Relaxed structures from a DFT study of Mo on Ga's site in Ga2O3 (R-3c)

They can include metastable forms, forms that only their symmetry keeps from distorting, and reference structures, such as a clean host or a free molecule. Many lattices were held, and may come from another functional.

A supercell with the defect (31 Ga, 1 Mo and 48 O atoms, charge +3), relaxed in r2SCAN:
80
Lattice="-4.9964 -8.6539 0 -9.9927 0 0 -4.9964 -2.8846 -8.9768" pbc="T T T"
Ga -14.987 -8.652 -8.669
Ga -10.057 -8.589 -8.745
Ga -7.516 -4.412 -8.745
Ga -12.402 -4.302 -8.745
O -13.965 -10.106 -7.858
O -16.757 -8.808 -7.857
O -9.255 -7.089 -7.865
O -14.241 -7.037 -7.858
O -11.505 -5.747 -7.867
O -9.216 -4.466 -7.865
O -9.172 -10.147 -7.812
O -11.756 -8.812 -7.841
O -6.471 -5.772 -7.842
O -14.192 -4.29 -7.81
O -6.609 -2.861 -7.813
O -11.749 -2.714 -7.841
Ga -12.48 -7.175 -7.036
Ga -7.529 -7.219 -7.037
Ga -9.966 -2.908 -7.037
Mo -4.994 -2.884 -6.993
Ga -17.357 -10.066 -6.378
Ga -12.578 -9.999 -6.378
Ga -15.028 -5.894 -6.377
Ga -9.992 -5.768 -6.428
O -10.782 -10.257 -5.601
O -15.67 -10.232 -5.593
O -8.277 -8.564 -5.642
O -13.282 -8.459 -5.593
O -16.012 -7.273 -5.592
O -10.987 -7.211 -5.621
O -13.268 -5.861 -5.64
O -8.243 -5.911 -5.622
O -10.745 -4.185 -5.622
O -5.712 -4.211 -5.606
O -8.43 -2.886 -5.643
O -13.481 -2.841 -5.606
Ga -9.99 -8.63 -4.773
Ga -12.471 -4.339 -4.772
Ga -7.514 -4.337 -4.772
Ga -14.988 -8.653 -4.716
Ga -12.49 -7.207 -4.185
Ga -7.495 -7.211 -4.185
Ga -9.989 -2.884 -4.185
Ga -4.996 -2.882 -4.029
O -11.497 -8.654 -3.381
O -9.224 -7.345 -3.369
O -11.743 -5.642 -3.367
O -6.741 -5.627 -3.381
O -9.009 -4.314 -3.369
O -4.01 -4.343 -3.362
O -11.736 -3.021 -3.379
O -6.752 -3.007 -3.36
O -4.222 -1.3 -3.36
O -6.511 -8.654 -3.347
O -14.23 -7.338 -3.345
O -9.234 -1.309 -3.346
Ga -9.991 -5.768 -2.561
Ga -5.017 -5.784 -2.557
Ga -2.471 -1.452 -2.557
Ga -7.498 -1.415 -2.557
Ga -9.957 -8.657 -1.954
Ga -12.51 -4.355 -1.953
Ga -7.508 -4.293 -1.953
Ga -14.988 -8.652 -1.924
O -13.239 -8.755 -1.092
O -8.216 -8.792 -1.088
O -10.694 -7.089 -1.127
O -5.783 -7.091 -1.092
O -13.497 -5.796 -1.088
O -8.498 -5.717 -1.127
O -10.782 -4.503 -1.127
O -5.764 -4.446 -1.143
O -3.259 -2.772 -1.141
O -8.264 -2.72 -1.09
O -10.952 -1.461 -1.091
O -5.962 -1.437 -1.141
Ga -12.409 -7.191 -0.364
Ga -7.551 -7.152 -0.363
Ga -10.016 -2.963 -0.365
Ga -4.995 -2.884 -0.295

A supercell with the defect (63 Ga, 1 Mo and 96 O atoms, charge +3), relaxed in r2SCAN:
160
Lattice="9.9927 -5.7693 -4.4884 0 11.5386 -4.4884 9.9927 5.7693 4.4884" pbc="T T T"
O 10.788 4.367 -7.809
O 8.381 5.782 -7.81
O 10.811 7.159 -7.809
Mo 9.993 5.77 -6.98
Ga 9.964 2.766 -6.391
Ga 12.609 7.246 -6.391
Ga 7.406 7.296 -6.391
O 11.721 0.143 -5.616
O 8.985 1.399 -5.594
O 6.759 2.766 -5.618
O 11.709 2.789 -5.638
O 9.277 4.445 -5.605
O 14.211 4.47 -5.618
O 6.553 5.773 -5.639
O 11.498 5.811 -5.605
O 4.256 7.086 -5.616
O 9.204 7.051 -5.605
O 14.282 7.082 -5.594
O 11.716 8.746 -5.638
O 6.712 8.827 -5.594
O 9.009 10.072 -5.618
O 14.001 10.079 -5.616
Ga 9.997 -0.009 -4.763
Ga 4.987 8.655 -4.762
Ga 14.995 8.662 -4.762
Ga 7.47 4.325 -4.748
Ga 12.505 4.307 -4.748
Ga 10.003 8.676 -4.748
Ga 9.93 -2.825 -4.266
Ga 17.468 10.012 -4.266
Ga 2.581 10.121 -4.265
Ga 7.488 1.437 -4.183
Ga 12.491 1.426 -4.186
Ga 4.983 5.777 -4.186
Ga 14.998 5.766 -4.183
Ga 7.494 10.105 -4.183
Ga 12.505 10.104 -4.186
Ga 9.993 5.769 -4.008
O 8.235 -3.06 -3.356
O 13.21 -3.043 -3.377
O 10.737 -1.336 -3.371
O 8.481 -0.008 -3.365
O 13.47 -0.011 -3.365
O 5.753 1.318 -3.376
O 10.752 1.303 -3.369
O 15.743 1.304 -3.353
O 3.251 3.022 -3.353
O 8.259 3.022 -3.377
O 13.235 3.008 -3.368
O 5.98 4.342 -3.368
O 10.979 4.311 -3.362
O 15.968 4.323 -3.376
O 3.249 5.648 -3.365
O 8.237 5.645 -3.362
O 13.24 5.641 -3.376
O 5.746 7.345 -3.369
O 15.752 7.349 -3.365
O 0.753 7.39 -3.377
O 10.763 7.352 -3.362
O 8.481 8.645 -3.376
O 3.468 8.677 -3.371
O 13.481 8.659 -3.369
O 18.519 8.661 -3.356
O 5.746 9.967 -3.365
O 10.764 9.958 -3.368
O 15.774 9.966 -3.371
O 3.226 11.707 -3.356
O 8.258 11.667 -3.376
O 13.26 11.671 -3.365
O 10.985 12.981 -3.353
O 16.017 12.961 -3.377
Ga 7.495 -1.426 -2.541
Ga 12.478 -1.44 -2.544
Ga 5.002 2.895 -2.548
Ga 9.988 2.859 -2.522
Ga 14.977 2.884 -2.549
Ga 2.507 7.221 -2.544
Ga 7.476 7.229 -2.521
Ga 12.516 7.219 -2.522
Ga 17.473 7.203 -2.541
Ga 5.011 11.53 -2.541
Ga 9.999 11.528 -2.548
Ga 14.993 11.526 -2.544
Ga 5.023 0.001 -1.975
Ga 17.474 4.349 -1.975
Ga 7.482 12.958 -1.975
Ga 9.988 -0.011 -1.935
Ga 14.985 -0.009 -1.946
Ga 2.493 4.335 -1.947
Ga 7.494 4.328 -1.921
Ga 12.49 4.325 -1.921
Ga 4.99 8.664 -1.936
Ga 9.995 8.653 -1.921
Ga 15.001 8.655 -1.935
Ga 12.5 12.982 -1.946
O 4.022 -1.432 -1.135
O 11.731 -0.15 -1.121
O 1.738 -0.098 -1.09
O 6.747 -0.126 -1.128
O 16.755 -0.138 -1.094
O 4.282 1.575 -1.137
O 9.24 1.567 -1.123
O 14.24 1.567 -1.11
O 19.201 1.554 -1.09
O 1.496 2.867 -1.094
O 6.515 2.892 -1.12
O 11.509 2.878 -1.114
O 16.48 2.921 -1.137
O 4.23 4.192 -1.11
O 9.241 4.199 -1.122
O 14.224 4.196 -1.12
O 19.214 4.199 -1.135
O 6.731 5.902 -1.114
O 11.729 5.903 -1.122
O 16.721 5.906 -1.128
O 3.997 7.223 -1.121
O 9.009 7.205 -1.122
O 14.008 7.218 -1.123
O 6.73 8.522 -1.123
O 11.739 8.527 -1.114
O 9.239 10.219 -1.12
O 14.25 10.235 -1.121
O 6.511 11.528 -1.128
O 11.509 11.549 -1.11
O 9.216 12.812 -1.137
O 6.742 14.541 -1.135
O 11.728 14.579 -1.094
O 9.039 15.852 -1.09
Ga 2.577 1.466 -0.373
Ga 17.427 1.499 -0.373
Ga 9.974 14.343 -0.373
Ga 7.498 1.443 -0.308
Ga 12.492 1.431 -0.297
Ga 4.986 5.774 -0.297
Ga 9.993 5.769 -0.29
Ga 14.987 5.771 -0.308
Ga 7.494 10.093 -0.308
Ga 12.5 10.102 -0.297
Ga 5.008 2.893 0.295
Ga 10.002 2.879 0.299
Ga 14.976 2.891 0.295
Ga 7.486 7.206 0.299
Ga 12.491 7.222 0.299
Ga 9.994 11.524 0.295
O 5.974 1.441 1.118
O 8.261 2.75 1.123
O 13.252 2.75 1.135
O 5.749 4.456 1.135
O 10.751 4.459 1.136
O 15.751 4.453 1.118
O 8.48 5.767 1.136
O 13.474 5.779 1.123
O 10.748 7.081 1.136
O 8.245 8.779 1.123
O 10.978 10.101 1.135
O 8.255 11.414 1.118
Ga 7.496 4.318 1.911
Ga 12.499 4.332 1.911
Ga 9.984 8.658 1.911
Ga 9.993 5.769 2.533

A supercell with the defect (31 Ga, 1 Mo and 48 O atoms, charge +3), relaxed in HSE06:
80
Lattice="-4.9859 -8.6358 0 -9.9717 0 0 -4.9859 -2.8786 -8.9693" pbc="T T T"
Ga -14.957 -8.635 -8.653
Ga -10.042 -8.568 -8.737
Ga -7.502 -4.412 -8.737
Ga -12.37 -4.291 -8.738
O -9.235 -7.079 -7.858
O -11.485 -5.735 -7.86
O -9.194 -4.456 -7.858
O -13.935 -10.085 -7.849
O -9.168 -10.135 -7.791
O -16.722 -8.792 -7.849
O -11.733 -8.792 -7.834
O -14.213 -7.023 -7.849
O -6.46 -5.764 -7.835
O -14.162 -4.264 -7.789
O -6.58 -2.867 -7.792
O -11.722 -2.71 -7.834
Ga -12.455 -7.159 -7.033
Ga -7.515 -7.207 -7.034
Ga -9.944 -2.904 -7.034
Mo -4.984 -2.879 -6.991
Ga -17.32 -10.049 -6.364
Ga -12.55 -9.977 -6.364
Ga -14.999 -5.883 -6.363
Ga -9.971 -5.757 -6.416
O -15.641 -10.21 -5.584
O -10.758 -10.238 -5.597
O -8.259 -8.55 -5.636
O -13.255 -8.445 -5.584
O -15.976 -7.258 -5.583
O -10.962 -7.197 -5.616
O -8.228 -5.897 -5.617
O -13.244 -5.85 -5.634
O -10.725 -4.18 -5.617
O -5.699 -4.2 -5.601
O -8.411 -2.879 -5.636
O -13.456 -2.837 -5.6
Ga -9.969 -8.614 -4.774
Ga -12.447 -4.332 -4.773
Ga -7.499 -4.327 -4.773
Ga -14.957 -8.637 -4.712
Ga -12.464 -7.194 -4.178
Ga -7.48 -7.197 -4.177
Ga -9.97 -2.88 -4.177
Ga -4.986 -2.878 -4.022
O -11.475 -8.637 -3.378
O -9.203 -7.329 -3.365
O -11.719 -5.634 -3.364
O -6.727 -5.618 -3.378
O -8.993 -4.305 -3.365
O -4.006 -4.334 -3.355
O -11.712 -3.014 -3.376
O -6.736 -2.999 -3.354
O -4.213 -1.302 -3.353
O -6.5 -8.637 -3.341
O -14.2 -7.322 -3.339
O -9.214 -1.309 -3.34
Ga -9.971 -5.757 -2.564
Ga -5.009 -5.774 -2.561
Ga -2.466 -1.451 -2.561
Ga -7.482 -1.411 -2.561
Ga -14.957 -8.636 -1.914
Ga -9.933 -8.642 -1.949
Ga -12.488 -4.349 -1.948
Ga -7.493 -4.282 -1.948
O -8.198 -8.772 -1.083
O -13.213 -8.735 -1.087
O -10.67 -7.078 -1.126
O -5.775 -7.079 -1.087
O -13.467 -5.788 -1.082
O -8.48 -5.703 -1.126
O -10.764 -4.496 -1.126
O -5.755 -4.435 -1.14
O -3.254 -2.771 -1.138
O -8.251 -2.716 -1.084
O -10.927 -1.461 -1.086
O -5.947 -1.435 -1.139
Ga -12.377 -7.177 -0.372
Ga -7.54 -7.133 -0.372
Ga -9.998 -2.964 -0.373
Ga -4.986 -2.88 -0.296

A supercell with the defect (31 Ga, 1 Mo and 48 O atoms, charge +3), relaxed in PBEsol:
80
Lattice="-5.0039 -8.667 0 -10.0078 0 0 -5.0039 -2.889 -8.9679" pbc="T T T"
Ga -10.073 -8.605 -8.728
Ga -7.527 -4.419 -8.727
Ga -12.423 -4.309 -8.728
Ga -15.011 -8.666 -8.649
O -9.271 -7.099 -7.855
O -11.521 -5.756 -7.858
O -9.231 -4.475 -7.855
O -9.189 -10.17 -7.806
O -13.983 -10.122 -7.848
O -16.783 -8.825 -7.847
O -11.775 -8.827 -7.832
O -14.266 -7.045 -7.848
O -6.479 -5.783 -7.834
O -14.217 -4.292 -7.803
O -6.613 -2.864 -7.806
O -11.769 -2.717 -7.832
Ga -12.501 -7.186 -7.036
Ga -7.541 -7.232 -7.037
Ga -9.981 -2.913 -7.037
Mo -5.002 -2.89 -6.978
Ga -17.385 -10.086 -6.362
Ga -12.593 -10.015 -6.363
Ga -15.053 -5.902 -6.361
Ga -10.007 -5.778 -6.411
O -15.693 -10.252 -5.586
O -10.796 -10.277 -5.592
O -8.29 -8.579 -5.638
O -13.302 -8.472 -5.586
O -16.039 -7.285 -5.585
O -11.006 -7.222 -5.613
O -13.289 -5.872 -5.635
O -8.255 -5.924 -5.615
O -10.761 -4.191 -5.615
O -5.721 -4.216 -5.599
O -8.443 -2.891 -5.638
O -13.505 -2.847 -5.597
Ga -10.006 -8.645 -4.774
Ga -12.492 -4.346 -4.773
Ga -7.525 -4.344 -4.774
Ga -15.011 -8.668 -4.717
Ga -12.509 -7.22 -4.172
Ga -7.507 -7.223 -4.171
Ga -10.006 -2.891 -4.172
Ga -5.004 -2.887 -4.011
O -11.512 -8.668 -3.376
O -9.239 -7.359 -3.364
O -11.764 -5.649 -3.362
O -6.754 -5.635 -3.375
O -4.016 -4.351 -3.358
O -9.02 -4.322 -3.365
O -11.755 -3.029 -3.373
O -6.764 -3.014 -3.355
O -4.229 -1.301 -3.355
O -6.52 -8.668 -3.342
O -14.252 -7.351 -3.34
O -9.25 -1.31 -3.341
Ga -10.007 -5.778 -2.565
Ga -5.026 -5.795 -2.562
Ga -2.474 -1.456 -2.562
Ga -7.511 -1.418 -2.562
Ga -15.011 -8.667 -1.91
Ga -9.973 -8.672 -1.942
Ga -12.53 -4.362 -1.94
Ga -7.52 -4.301 -1.941
O -13.258 -8.77 -1.09
O -8.227 -8.808 -1.086
O -10.71 -7.099 -1.125
O -5.794 -7.101 -1.091
O -13.519 -5.807 -1.085
O -8.515 -5.727 -1.123
O -10.797 -4.514 -1.125
O -5.771 -4.456 -1.141
O -3.265 -2.776 -1.138
O -8.278 -2.724 -1.087
O -10.971 -1.465 -1.088
O -5.974 -1.442 -1.139
Ga -12.428 -7.203 -0.37
Ga -7.563 -7.164 -0.37
Ga -10.032 -2.969 -0.371
Ga -5.004 -2.89 -0.3
